Relaxed structures: InGa6As3Sb4

One point defect at a time was put into InGa6As3Sb4: As vacancy (site 1 of 3); Sb vacancy (site 4 of 4). The perfect cell has 28 atoms. Its lattice was held, and the atoms relaxed.

InGa6As3Sb4 (Imm2), relaxed in HSE06:
{"group": "Imm2", "cell": {"a": 4.244, "b": 4.247, "c": 42.041}, "sites": [["As", "2a", 0, 0, 0.1871], ["As", "2a", 0, 0, 0.3157], ["As", "2a", 0, 0, 0.7514], ["Ga", "2b", 0, 0.5, 0.1548], ["Ga", "2b", 0, 0.5, 0.2835], ["Ga", "2b", 0, 0.5, 0.4222], ["Ga", "2b", 0, 0.5, 0.7193], ["Ga", "2b", 0, 0.5, 0.848], ["Ga", "2b", 0, 0.5, 0.9965], ["In", "2b", 0, 0.5, 0.5757], ["Sb", "2a", 0, 0, 0.0334], ["Sb", "2a", 0, 0, 0.4593], ["Sb", "2a", 0, 0, 0.6179], ["Sb", "2a", 0, 0, 0.8851]]}

A neutral As vacancy (site 1 of 3) in InGa6As3Sb4 (Imm2), 28-atom cell, relaxed in r2SCAN:
27
Lattice="4.2425 4.2414 0 -4.2425 4.2414 0 2.1212 -2.1207 20.9757" pbc="T T T"
Ga -0.025 4.157 0.089
Ga 0.022 8.397 0.092
Sb 0.01 2.057 1.685
Sb -0.015 6.296 1.685
Ga 2.118 2.13 3.283
Ga 2.119 6.362 3.26
Sb -2.128 4.26 4.854
Sb 2.121 4.271 4.862
Ga -0.006 4.338 6.438
Ga -0.001 0.087 6.452
As -0.003 2.243 7.821
As -0.005 6.464 7.826
Ga -2.12 2.27 9.209
Ga 2.111 2.272 9.21
As 1.993 0.159 10.614
As 2.245 4.401 10.613
Ga -0.002 4.901 11.372
Ga 0.001 0.555 12.581
As 4.242 2.281 13.144
Ga 2.027 1.72 14.21
Ga 2.212 5.956 14.217
Sb 2.227 -0.37 15.828
Sb 2.012 3.865 15.837
In 4.243 4.022 17.554
In -0.007 4.115 17.765
Sb -0.003 1.913 19.461
Sb 4.242 2.03 19.519

A neutral As vacancy (site 1 of 3) in InGa6As3Sb4 (Imm2), 28-atom cell, relaxed in PBEsol:
27
Lattice="4.2336 4.2318 0 -4.2336 4.2318 0 2.1168 -2.1159 20.8813" pbc="T T T"
Ga -0.034 4.155 0.075
Ga 0.029 8.384 0.08
Sb 0.014 2.056 1.677
Sb -0.019 6.284 1.678
Ga 2.115 6.347 3.245
Ga 2.113 2.128 3.279
Sb -2.126 4.245 4.844
Sb 2.118 4.262 4.854
Ga -0.001 0.084 6.448
Ga -0.007 4.322 6.428
As -0.003 2.232 7.811
As -0.007 6.437 7.813
Ga -2.12 2.251 9.196
Ga 2.11 2.251 9.199
As 1.971 0.143 10.6
As 2.258 4.376 10.594
Ga -0.002 4.891 11.334
Ga -0.006 0.564 12.512
As 4.235 2.297 13.096
Ga 1.988 1.716 14.097
Ga 2.241 5.941 14.115
Sb 2.24 -0.367 15.727
Sb 1.996 3.851 15.741
In 4.238 4.013 17.422
In -0.005 4.13 17.673
Sb -0.003 1.902 19.348
Sb 4.233 2.051 19.426

A neutral As vacancy (site 1 of 3) in InGa6As3Sb4 (Imm2), 28-atom cell, relaxed in HSE06:
27
Lattice="4.2465 4.2441 0 -4.2465 4.2441 0 2.1233 -2.122 21.0206" pbc="T T T"
Ga -0.025 4.156 0.084
Ga 0.022 8.4 0.087
Sb 0.009 2.057 1.68
Sb -0.014 6.299 1.68
Ga -2.125 2.124 3.256
Ga 2.12 2.135 3.278
Sb -2.13 4.267 4.853
Sb 2.125 4.277 4.86
Ga -0.005 4.347 6.435
Ga 0 0.091 6.452
As -0.001 2.252 7.824
As -0.003 6.472 7.834
Ga -2.116 2.28 9.218
Ga 2.111 2.281 9.22
As 1.989 0.168 10.631
As 2.253 4.413 10.632
Ga -0.003 4.914 11.392
Ga -0.002 0.544 12.606
As 4.243 2.277 13.187
Ga 2.039 1.716 14.28
Ga 2.202 5.959 14.279
Sb 2.221 -0.377 15.891
Sb 2.017 3.868 15.892
In 4.243 4.012 17.611
In -0.004 4.107 17.813
Sb -0.003 1.906 19.5
Sb 4.245 2.019 19.558

A neutral Sb vacancy (site 4 of 4) in InGa6As3Sb4 (Imm2), 28-atom cell, relaxed in r2SCAN:
27
Lattice="4.2425 4.2414 0 -4.2425 4.2414 0 2.1212 -2.1207 20.9757" pbc="T T T"
Ga 0.014 0.487 0.387
Ga -0.014 3.755 0.387
Sb 0 6.362 1.419
Ga 2.256 2.111 3.129
Ga 1.987 6.372 3.129
Sb -2.121 4.241 4.685
Sb 2.121 4.241 4.668
Ga 4.237 4.227 6.285
Ga 0.006 4.256 6.285
As 0 2.121 7.647
As 0 6.362 7.657
Ga -2.116 2.126 9.035
Ga 2.116 2.115 9.035
As -2.121 4.241 10.407
As 2.121 4.241 10.387
Ga 0.012 4.242 11.773
Ga 4.23 4.241 11.773
As 0 2.121 13.138
As 4.242 2.121 13.142
Ga 2.12 2.072 14.528
Ga -2.12 2.17 14.528
Sb 2.121 4.241 16.014
Sb 2.121 0 16.176
In 0.109 4.246 17.922
In 4.133 4.237 17.922
Sb 0 2.121 19.748
Sb 4.242 2.121 19.763

A neutral Sb vacancy (site 4 of 4) in InGa6As3Sb4 (Imm2), 28-atom cell, relaxed in PBEsol:
27
Lattice="4.2336 4.2318 0 -4.2336 4.2318 0 2.1168 -2.1159 20.8813" pbc="T T T"
Ga 0.02 0.58 0.521
Ga -0.02 3.652 0.521
Sb 0 6.348 1.34
Ga 2.151 2.102 2.976
Ga 2.083 6.362 2.976
Sb -2.117 4.232 4.575
Sb 2.117 4.232 4.551
Ga 4.224 4.198 6.178
Ga 0.009 4.266 6.178
As 0 2.116 7.54
As 0 6.348 7.582
Ga -2.103 2.124 8.954
Ga 2.103 2.108 8.954
As -2.117 4.232 10.349
As 2.117 4.232 10.32
Ga 0.017 4.235 11.722
Ga 4.217 4.228 11.722
As 0 2.116 13.102
As 4.234 2.116 13.11
Ga 2.114 2.051 14.503
Ga -2.114 2.181 14.503
Sb 2.117 4.232 15.981
Sb 2.117 0 16.194
In 0.137 4.238 17.923
In 4.097 4.226 17.923
Sb 0 2.116 19.767
Sb 4.234 2.116 19.784
